Relaxed structures: InGa3As4

In InGa3As4, a fraction x of the As atoms was replaced by Sb. Every composition used one cell of 8 atoms with 4 of these sites, and the atoms and the lattice relaxed.

InGa3SbAs3 (Pm), relaxed in r2SCAN (our DFT code):
{"group": "Pm", "cell": {"a": 5.897, "b": 4.166, "c": 8.336, "beta": 90.12}, "sites": [["As", "1a", 0.2216, 0, 0.9934], ["As", "1a", 0.2581, 0, 0.5081], ["As", "1b", 0.7597, 0.5, 0.7378], ["Ga", "1a", 0.025, 0, 0.2575], ["Ga", "1a", 0.9926, 0, 0.7422], ["Ga", "1b", 0.4936, 0.5, 0.5127], ["In", "1b", 0.4903, 0.5, 0.987], ["Sb", "1b", 0.759, 0.5, 0.2613]]}

InGa3SbAs3 (Pm), relaxed in PBEsol (our DFT code):
{"group": "Pm", "cell": {"a": 5.882, "b": 4.155, "c": 8.315, "beta": 90.12}, "sites": [["As", "1a", 0.2219, 0, 0.9934], ["As", "1a", 0.2579, 0, 0.5081], ["As", "1b", 0.7598, 0.5, 0.7379], ["Ga", "1a", 0.0254, 0, 0.2575], ["Ga", "1a", 0.9925, 0, 0.7422], ["Ga", "1b", 0.493, 0.5, 0.5128], ["In", "1b", 0.4907, 0.5, 0.9869], ["Sb", "1b", 0.7587, 0.5, 0.2613]]}

InGa3SbAs3 (Pm), relaxed in HSE06 (our DFT code):
{"group": "Pm", "cell": {"a": 5.905, "b": 4.172, "c": 8.347, "beta": 90.12}, "sites": [["As", "1a", 0.2229, 0, 0.9934], ["As", "1a", 0.2577, 0, 0.5079], ["As", "1b", 0.7593, 0.5, 0.7383], ["Ga", "1a", 0.0246, 0, 0.2571], ["Ga", "1a", 0.9927, 0, 0.7425], ["Ga", "1b", 0.4935, 0.5, 0.5125], ["In", "1b", 0.4906, 0.5, 0.9873], ["Sb", "1b", 0.7588, 0.5, 0.261]]}

InGa3Sb2As2 (Pmm2), relaxed in HSE06 (our DFT code):
{"group": "Pmm2", "cell": {"a": 4.239, "b": 8.524, "c": 6.029}, "sites": [["As", "2h", 0.5, 0.2624, 0.758], ["Ga", "1d", 0.5, 0.5, 0.5186], ["Ga", "2g", 0, 0.2585, 0.9841], ["In", "1c", 0.5, 0, 0.5173], ["Sb", "1a", 0, 0, 0.2217], ["Sb", "1b", 0, 0.5, 0.2583]]}

InGa3Sb2As2 (Pmm2), relaxed in LDA (CP2K):
{"group": "Pmm2", "cell": {"a": 4.189, "b": 8.426, "c": 5.956}, "sites": [["As", "2h", 0.5, 0.2628, 0.7582], ["Ga", "1d", 0.5, 0.5, 0.5177], ["Ga", "2g", 0, 0.2587, 0.9844], ["In", "1c", 0.5, 0, 0.5177], ["Sb", "1a", 0, 0, 0.221], ["Sb", "1b", 0, 0.5, 0.2584]]}

InGa3Sb3As (Pmm2), relaxed in r2SCAN (our DFT code):
{"group": "Pmm2", "cell": {"a": 4.325, "b": 8.686, "c": 6.112}, "sites": [["As", "1b", 0, 0.5, 0.2564], ["Ga", "1d", 0.5, 0.5, 0.4775], ["Ga", "2g", 0, 0.2709, 0.0091], ["In", "1c", 0.5, 0, 0.5088], ["Sb", "1a", 0, 0, 0.2229], ["Sb", "2h", 0.5, 0.2689, 0.7581]]}

InGa3Sb3As (Pmm2), relaxed in PBEsol (our DFT code):
{"group": "Pmm2", "cell": {"a": 4.309, "b": 8.653, "c": 6.088}, "sites": [["As", "1b", 0, 0.5, 0.2567], ["Ga", "1d", 0.5, 0.5, 0.4767], ["Ga", "2g", 0, 0.2708, 0.0092], ["In", "1c", 0.5, 0, 0.5093], ["Sb", "1a", 0, 0, 0.2228], ["Sb", "2h", 0.5, 0.269, 0.758]]}

InGa3Sb3As (Pmm2), relaxed in HSE06 (our DFT code):
{"group": "Pmm2", "cell": {"a": 4.328, "b": 8.687, "c": 6.117}, "sites": [["As", "1b", 0, 0.5, 0.2562], ["Ga", "1d", 0.5, 0.5, 0.4779], ["Ga", "2g", 0, 0.2702, 0.0088], ["In", "1c", 0.5, 0, 0.5085], ["Sb", "1a", 0, 0, 0.224], ["Sb", "2h", 0.5, 0.2683, 0.7579]]}

InGa3Sb4 (Pmm2), relaxed in LDA (CP2K):
{"group": "Pmm2", "cell": {"a": 4.349, "b": 8.714, "c": 6.165}, "sites": [["Ga", "1d", 0.5, 0.5, 0.5008], ["Ga", "2g", 0, 0.2574, 0.0002], ["In", "1c", 0.5, 0, 0.5003], ["Sb", "1a", 0, 0, 0.2244], ["Sb", "1b", 0, 0.5, 0.2575], ["Sb", "2h", 0.5, 0.2613, 0.7582]]}
